Pd2CoNiGe2 (P-4m2)

This crystal was derived from PdNiGe (P4/nmm) by replacing 50% of the Ni by Co in an ordered pattern.

Method
We optimised the atoms and lattice with plane-wave r2SCAN in VASP, keeping the symmetry. We then ran the hybrid HSE06 (VASP) and RPA@r2SCAN (VASP) on the result. For comparison we relaxed it with PBEsol (VASP).

Computing times, on virtual CPUs of a shared Intel Xeon server
Method | k-points | One run
r2SCAN (VASP) | 10×10×6 | not given
r2SCAN (GPAW) | 10×10×6 | 3.3 min on 8 CPUs
PBEsol (VASP) | 10×10×6 | not given
SCAN (VASP) | 10×10×6 | not given
HSE06 (VASP) | 10×10×6 | not given
RPA@r2SCAN (VASP) | n/a | not given
One run is the wall time to compute the 6-atom cell from scratch, at fixed geometry with those k-points, plus any analysis of its bands, orbitals and charges, which differs between methods. HSE06 (VASP) takes its exact exchange from every second k-point along each axis. The RPA's time for a cell covers about twenty starts of its program, on the primitive cell and several k-meshes, which count as one run.

The properties listed below are for a state with no moment on Co or Ni. The RPA's numerical error is about 5 meV per atom in a crystal with a clear gap and 15 in one without, or at times three times that, so it doesn't resolve smaller differences. Its formation energies count from magnetic elements whose own energies can be 0.1 to 0.2 eV per atom off. HSE06 tends to make a metal's bands too wide and its moments too large, so a GGA is often nearer to measurement. The density of states is a broadened average over interpolated bands, and can be 20% or more from the value at the Fermi level itself.

Structure
{"space_group": "P-4m2 (No. 115)", "abc_angstrom": [3.599, 3.599, 6.233], "angles": [90, 90, 90], "sites": [["Co", "1a", 0, 0, 0], ["Ni", "1b", 0.5, 0.5, 0], ["Ge", "2g", 0.5, 0, 0.2387], ["Pd", "2g", 0, 0.5, 0.3648]]}

Properties
Formation energy (eV/atom): r2SCAN gives −0.351, PBEsol gives −0.444, RPA@r2SCAN gives −0.369
Volume per atom (Å³): r2SCAN gives 13.45, PBEsol gives 13.23
Density of states at E_F (states/eV per atom): r2SCAN gives 0.39, HSE06 gives 0.26, PBEsol gives 0.43

It has no band gap in r2SCAN, and the states at the Fermi level are mainly Co d and Pd d. It has none in HSE06 either.

Stability
At 0 K, the machine-learned potential MACE-MPA-0 finds no imaginary vibration in a supercell of 48 atoms.